Relaxed structures: Ti2O3

Films of Ti2O3 with (100) faces were cut to different thicknesses. Each has the bulk's composition, and bare surfaces. The in-plane lattice was held at the bulk's, and all atoms relaxed.

The (100) surface of Ti2O3 (Pnma), 3.9 Å film, relaxed in PBE (VASP):
10
Lattice="2.8529 0 0 0 8.1941 0 0 0 16.2664" pbc="T T F"
O 0.713 6.93 6.231
O 2.14 4.521 7.082
Ti 2.14 8.1 7.06
O 0.713 1.437 7.543
Ti 0.713 5.603 7.594
Ti 2.14 2.592 8.673
O 2.14 6.757 8.723
Ti 0.713 0.094 9.206
O 0.713 3.673 9.184
O 2.14 1.264 10.035

The (100) surface of Ti2O3 (Pnma), 11.8 Å film, relaxed in PBE (VASP):
30
Lattice="2.8529 0 0 0 8.1941 0 0 0 24.1445" pbc="T T F"
O 0.713 7.332 5.858
Ti 2.14 8.137 6.715
O 0.713 1.48 7.041
O 2.14 4.32 7.173
Ti 2.14 2.581 8.003
Ti 0.713 5.291 8.211
O 2.14 6.96 8.29
O 0.713 3.517 9.201
O 2.14 1.142 9.506
Ti 0.713 7.828 9.774
O 0.713 5.725 10.225
Ti 2.14 4.298 10.528
O 2.14 7.627 11.236
Ti 2.14 1.454 11.62
O 0.713 3.005 11.631
O 2.14 5.189 12.514
Ti 0.713 6.74 12.524
O 0.713 0.567 12.908
Ti 0.713 3.896 13.617
O 2.14 2.469 13.919
Ti 2.14 0.366 14.37
O 0.713 7.052 14.639
O 2.14 4.677 14.943
O 0.713 1.234 15.854
Ti 2.14 2.903 15.934
Ti 0.713 5.613 16.142
O 0.713 3.875 16.972
O 2.14 6.715 17.104
Ti 0.713 0.057 17.43
O 2.14 0.862 18.286

The (100) surface of Ti2O3 (Pnma), 15.8 Å film, relaxed in PBE (VASP):
40
Lattice="2.8529 0 0 0 8.1941 0 0 0 28.0836" pbc="T T F"
O 0.713 7.369 5.938
Ti 2.14 0.009 6.774
O 0.713 1.567 7.008
O 2.14 4.413 7.183
Ti 2.14 2.652 7.972
Ti 0.713 5.363 8.239
O 2.14 7.005 8.34
O 0.713 3.569 9.177
O 2.14 1.223 9.459
Ti 0.713 7.944 9.754
O 0.713 5.747 10.298
Ti 2.14 4.282 10.526
O 2.14 7.703 11.197
O 0.713 3.025 11.585
Ti 2.14 1.473 11.794
Ti 0.713 6.663 12.363
O 2.14 5.116 12.488
O 0.713 0.405 13.042
Ti 0.713 3.907 13.602
O 2.14 2.506 13.677
O 0.713 6.603 14.406
Ti 2.14 8.005 14.482
O 2.14 4.502 15.041
O 0.713 1.019 15.595
Ti 2.14 2.565 15.721
Ti 0.713 5.57 16.29
O 2.14 7.122 16.499
O 0.713 3.606 16.886
Ti 0.713 0.185 17.558
O 2.14 1.65 17.785
Ti 2.14 3.847 18.33
O 0.713 5.32 18.625
O 2.14 7.666 18.907
O 0.713 2.908 19.744
Ti 2.14 1.266 19.845
Ti 0.713 6.749 20.111
O 0.713 0.316 20.9
O 2.14 5.664 21.076
Ti 0.713 4.106 21.31
O 2.14 3.272 22.146
